Relaxed structures: Ti2Cr

Biaxial strain was applied to Ti2Cr in the (001) plane. Positive strain is tensile. The atoms and the rest of the lattice relaxed, so that the only stress is the imposed one.

Ti2Cr (I4/mmm), relaxed in PBEsol (Quantum ESPRESSO):
{"group": "I4/mmm", "cell": {"a": 3.04, "c": 9.463}, "sites": [["Cr", "2a", 0, 0, 0], ["Ti", "4e", 0, 0, 0.3515]]}

Ti2Cr (I4/mmm), relaxed in LDA (GPAW):
{"group": "I4/mmm", "cell": {"a": 3.005, "c": 9.318}, "sites": [["Cr", "2a", 0, 0, 0], ["Ti", "4e", 0, 0, 0.3506]]}

Ti2Cr (I4/mmm), relaxed in SCAN (VASP):
{"group": "I4/mmm", "cell": {"a": 3.054, "c": 9.635}, "sites": [["Cr", "2a", 0, 0, 0], ["Ti", "4e", 0, 0, 0.355]]}

Ti2Cr (I4/mmm), -3% biaxial strain in the (001) plane, relaxed in r2SCAN (VASP):
{"group": "I4/mmm", "cell": {"a": 2.98, "c": 9.924}, "sites": [["Cr", "2a", 0, 0, 0], ["Ti", "4e", 0, 0, 0.3548]]}

Ti2Cr (I4/mmm), -3% biaxial strain in the (001) plane, relaxed in PBEsol (Quantum ESPRESSO):
{"group": "I4/mmm", "cell": {"a": 2.949, "c": 9.786}, "sites": [["Cr", "2a", 0, 0, 0], ["Ti", "4e", 0, 0, 0.3525]]}

Ti2Cr (I4/mmm), -3% biaxial strain in the (001) plane, relaxed in LDA (GPAW):
{"group": "I4/mmm", "cell": {"a": 2.915, "c": 9.645}, "sites": [["Cr", "2a", 0, 0, 0], ["Ti", "4e", 0, 0, 0.3516]]}

Ti2Cr (I4/mmm), -3% biaxial strain in the (001) plane, relaxed in SCAN (VASP):
{"group": "I4/mmm", "cell": {"a": 2.962, "c": 9.951}, "sites": [["Cr", "2a", 0, 0, 0], ["Ti", "4e", 0, 0, 0.3559]]}

Ti2Cr (I4/mmm), -1.5% biaxial strain in the (001) plane, relaxed in r2SCAN (VASP):
{"group": "I4/mmm", "cell": {"a": 3.026, "c": 9.757}, "sites": [["Cr", "2a", 0, 0, 0], ["Ti", "4e", 0, 0, 0.3543]]}

Ti2Cr (I4/mmm), -1.5% biaxial strain in the (001) plane, relaxed in PBEsol (Quantum ESPRESSO):
{"group": "I4/mmm", "cell": {"a": 2.994, "c": 9.618}, "sites": [["Cr", "2a", 0, 0, 0], ["Ti", "4e", 0, 0, 0.3521]]}

Ti2Cr (I4/mmm), -1.5% biaxial strain in the (001) plane, relaxed in LDA (GPAW):
{"group": "I4/mmm", "cell": {"a": 2.96, "c": 9.476}, "sites": [["Cr", "2a", 0, 0, 0], ["Ti", "4e", 0, 0, 0.3511]]}

Ti2Cr (I4/mmm), -1.5% biaxial strain in the (001) plane, relaxed in SCAN (VASP):
{"group": "I4/mmm", "cell": {"a": 3.008, "c": 9.757}, "sites": [["Cr", "2a", 0, 0, 0], ["Ti", "4e", 0, 0, 0.3552]]}

Ti2Cr (I4/mmm), +1.5% biaxial strain in the (001) plane, relaxed in r2SCAN (VASP):
{"group": "I4/mmm", "cell": {"a": 3.118, "c": 9.446}, "sites": [["Cr", "2a", 0, 0, 0], ["Ti", "4e", 0, 0, 0.3534]]}

Ti2Cr (I4/mmm), +1.5% biaxial strain in the (001) plane, relaxed in PBEsol (Quantum ESPRESSO):
{"group": "I4/mmm", "cell": {"a": 3.086, "c": 9.312}, "sites": [["Cr", "2a", 0, 0, 0], ["Ti", "4e", 0, 0, 0.351]]}

Ti2Cr (I4/mmm), +1.5% biaxial strain in the (001) plane, relaxed in LDA (GPAW):
{"group": "I4/mmm", "cell": {"a": 3.05, "c": 9.17}, "sites": [["Cr", "2a", 0, 0, 0], ["Ti", "4e", 0, 0, 0.3502]]}

Ti2Cr (I4/mmm), +1.5% biaxial strain in the (001) plane, relaxed in SCAN (VASP):
{"group": "I4/mmm", "cell": {"a": 3.1, "c": 9.452}, "sites": [["Cr", "2a", 0, 0, 0], ["Ti", "4e", 0, 0, 0.354]]}

Ti2Cr (I4/mmm), +3% biaxial strain in the (001) plane, relaxed in r2SCAN (VASP):
{"group": "I4/mmm", "cell": {"a": 3.164, "c": 9.289}, "sites": [["Cr", "2a", 0, 0, 0], ["Ti", "4e", 0, 0, 0.3526]]}

Ti2Cr (I4/mmm), +3% biaxial strain in the (001) plane, relaxed in PBEsol (Quantum ESPRESSO):
{"group": "I4/mmm", "cell": {"a": 3.131, "c": 9.156}, "sites": [["Cr", "2a", 0, 0, 0], ["Ti", "4e", 0, 0, 0.3504]]}

Ti2Cr (I4/mmm), +3% biaxial strain in the (001) plane, relaxed in LDA (GPAW):
{"group": "I4/mmm", "cell": {"a": 3.095, "c": 9.018}, "sites": [["Cr", "2a", 0, 0, 0], ["Ti", "4e", 0, 0, 0.3496]]}

Ti2Cr (I4/mmm), +3% biaxial strain in the (001) plane, relaxed in SCAN (VASP):
{"group": "I4/mmm", "cell": {"a": 3.146, "c": 9.279}, "sites": [["Cr", "2a", 0, 0, 0], ["Ti", "4e", 0, 0, 0.353]]}

Ti2Cr (I4/mmm), +3% biaxial strain in the (001) plane, other dimensions held, relaxed in r2SCAN (VASP):
{"group": "I4/mmm", "cell": {"a": 3.164, "c": 9.596}, "sites": [["Cr", "2a", 0, 0, 0], ["Ti", "4e", 0, 0, 0.355]]}

Ti2Cr (I4/mmm), +3% biaxial strain in the (001) plane, other dimensions held, relaxed in PBEsol (Quantum ESPRESSO):
{"group": "I4/mmm", "cell": {"a": 3.131, "c": 9.462}, "sites": [["Cr", "2a", 0, 0, 0], ["Ti", "4e", 0, 0, 0.3526]]}

Ti2Cr (I4/mmm), +3% biaxial strain in the (001) plane, other dimensions held, relaxed in LDA (GPAW):
{"group": "I4/mmm", "cell": {"a": 3.095, "c": 9.319}, "sites": [["Cr", "2a", 0, 0, 0], ["Ti", "4e", 0, 0, 0.3518]]}

Ti2Cr (I4/mmm), +3% biaxial strain in the (001) plane, other dimensions held, relaxed in SCAN (VASP):
{"group": "I4/mmm", "cell": {"a": 3.146, "c": 9.634}, "sites": [["Cr", "2a", 0, 0, 0], ["Ti", "4e", 0, 0, 0.3558]]}
